Relaxed structures: HfS3

In a sheet of HfS3, a fraction x of the Hf atoms was replaced by Ti. Every composition used one cell of 8 atoms with 2 of these sites, and the atoms and the in-plane lattice relaxed.

A sheet of HfS3, relaxed in PBE (GPAW):
8
Lattice="3.6188 0 0 0 5.1469 0 0 0 18.8869" pbc="T T F"
S 0.905 0.799 6.498
S 0.905 2.897 6.498
Hf 2.714 1.848 8.058
S 2.714 4.422 8.966
S 0.905 1.848 9.921
Hf 0.905 4.422 10.829
S 2.714 0.324 12.389
S 2.714 3.372 12.389

A sheet of HfS3, relaxed in rev-vdW-DF2 (VASP):
8
Lattice="3.5823 0 0 0 5.0918 0 0 0 18.8869" pbc="T T F"
S 0.896 0.779 6.509
S 0.896 2.878 6.509
Hf 2.687 1.828 8.063
S 2.687 4.374 8.963
S 0.896 1.828 9.924
Hf 0.896 4.374 10.824
S 2.687 0.332 12.378
S 2.687 3.325 12.378

A sheet of HfTiS6, relaxed in PBE (GPAW):
8
Lattice="3.5252 0 0 0 5.0912 0 0 0 18.7709" pbc="T T F"
S 0.881 0.777 6.448
S 0.881 2.879 6.448
Hf 2.644 1.828 8.037
S 2.644 4.374 8.989
S 0.881 1.828 9.905
Ti 0.881 4.374 10.764
S 2.644 0.308 12.246
S 2.644 3.348 12.246

A sheet of HfTiS6, relaxed in rev-vdW-DF2 (VASP):
8
Lattice="3.4937 0 0 0 5.04 0 0 0 18.7709" pbc="T T F"
S 0.873 0.759 6.46
S 0.873 2.861 6.46
Hf 2.62 1.81 8.041
S 2.62 4.33 8.983
S 0.873 1.81 9.906
Ti 0.873 4.33 10.759
S 2.62 0.314 12.237
S 2.62 3.305 12.237

A sheet of HfTiS6, relaxed in r2SCAN (VASP):
8
Lattice="3.5125 0 0 0 5.0905 0 0 0 18.7709" pbc="T T F"
S 0.878 0.792 6.469
S 0.878 2.864 6.469
Hf 2.634 1.828 8.046
S 2.634 4.373 8.987
S 0.878 1.828 9.894
Ti 0.878 4.373 10.751
S 2.634 0.295 12.234
S 2.634 3.361 12.234

A sheet of TiS3, relaxed in PBE (GPAW):
8
Lattice="3.4203 0 0 0 5.02 0 0 0 18.6759" pbc="T T F"
S 0.855 0.775 6.49
S 0.855 2.83 6.49
Ti 2.565 1.803 7.996
S 2.565 4.313 8.9
S 0.855 1.803 9.776
Ti 0.855 4.313 10.68
S 2.565 0.32 12.186
S 2.565 3.285 12.186

A sheet of TiS3, relaxed in rev-vdW-DF2 (CP2K):
8
Lattice="3.3986 0 0 0 5.0161 0 0 0 18.6759" pbc="T T F"
S 0.85 0.77 6.496
S 0.85 2.833 6.496
Ti 2.549 1.801 8.001
S 2.549 4.309 8.893
S 0.85 1.801 9.783
Ti 0.85 4.309 10.675
S 2.549 0.325 12.18
S 2.549 3.278 12.18
